Relaxed structures: Ta3Nb3C2As4

In Ta3Nb3C2As4, every As atom was replaced by B, P or S. Each began in the structure of Ta3Nb3C2As4, and the atoms and the lattice relaxed within its symmetry.

Ta3Nb3C2As4 (P-3m1), unstable to distortion according to a learned potential, relaxed in r2SCAN (VASP):
{"group": "P-3m1", "cell": {"a": 3.307, "c": 19.715}, "sites": [["As", "2c", 0, 0, 0.2202], ["As", "2d", "1/3", "2/3", 0.4068], ["C", "2d", "1/3", "2/3", 0.9329], ["Nb", "1a", 0, 0, 0], ["Nb", "2d", "1/3", "2/3", 0.1176], ["Ta", "1b", 0, 0, 0.5], ["Ta", "2d", "1/3", "2/3", 0.6871]]}

Ta3Nb3C2B4 (P-3m1), relaxed in PBEsol (GPAW):
{"group": "P-3m1", "cell": {"a": 3.197, "c": 15.702}, "sites": [["B", "2c", 0, 0, 0.247], ["B", "2d", "1/3", "2/3", 0.4155], ["C", "2d", "1/3", "2/3", 0.9188], ["Nb", "1a", 0, 0, 0], ["Nb", "2d", "1/3", "2/3", 0.1616], ["Ta", "1b", 0, 0, 0.5], ["Ta", "2d", "1/3", "2/3", 0.6692]]}

Ta3Nb3C2P4 (P-3m1), unstable to distortion according to a learned potential, relaxed in r2SCAN (VASP):
{"group": "P-3m1", "cell": {"a": 3.365, "c": 17.81}, "sites": [["C", "2d", "1/3", "2/3", 0.9268], ["Nb", "1a", 0, 0, 0], ["Nb", "2d", "1/3", "2/3", 0.1286], ["P", "2c", 0, 0, 0.2317], ["P", "2d", "1/3", "2/3", 0.4113], ["Ta", "1b", 0, 0, 0.5], ["Ta", "2d", "1/3", "2/3", 0.6768]]}

Ta3Nb3C2S4 (P-3m1), unstable to distortion according to a learned potential, relaxed in PBEsol (GPAW):
{"group": "P-3m1", "cell": {"a": 3.112, "c": 19.989}, "sites": [["C", "2d", "1/3", "2/3", 0.9343], ["Nb", "1a", 0, 0, 0], ["Nb", "2d", "1/3", "2/3", 0.1248], ["S", "2c", 0, 0, 0.2268], ["S", "2d", "1/3", "2/3", 0.4087], ["Ta", "1b", 0, 0, 0.5], ["Ta", "2d", "1/3", "2/3", 0.6861]]}

Ta3Nb3C2P4 (P-3m1), held on the lattice of Ta3Nb3C2As4, relaxed in r2SCAN (VASP):
{"group": "P-3m1", "cell": {"a": 3.307, "c": 19.714}, "sites": [["C", "2d", "1/3", "2/3", 0.9303], ["Nb", "1a", 0, 0, 0], ["Nb", "2d", "1/3", "2/3", 0.1235], ["P", "2c", 0, 0, 0.2307], ["P", "2d", "1/3", "2/3", 0.4108], ["Ta", "1b", 0, 0, 0.5], ["Ta", "2d", "1/3", "2/3", 0.6815]]}

Ta3Nb3C2P4 (P-3m1), held on the lattice of Ta3Nb3C2As4, relaxed in PBEsol (GPAW):
{"group": "P-3m1", "cell": {"a": 3.217, "c": 20.195}, "sites": [["C", "2d", "1/3", "2/3", 0.9333], ["Nb", "1a", 0, 0, 0], ["Nb", "2d", "1/3", "2/3", 0.1238], ["P", "2c", 0, 0, 0.2259], ["P", "2d", "1/3", "2/3", 0.4087], ["Ta", "1b", 0, 0, 0.5], ["Ta", "2d", "1/3", "2/3", 0.6842]]}
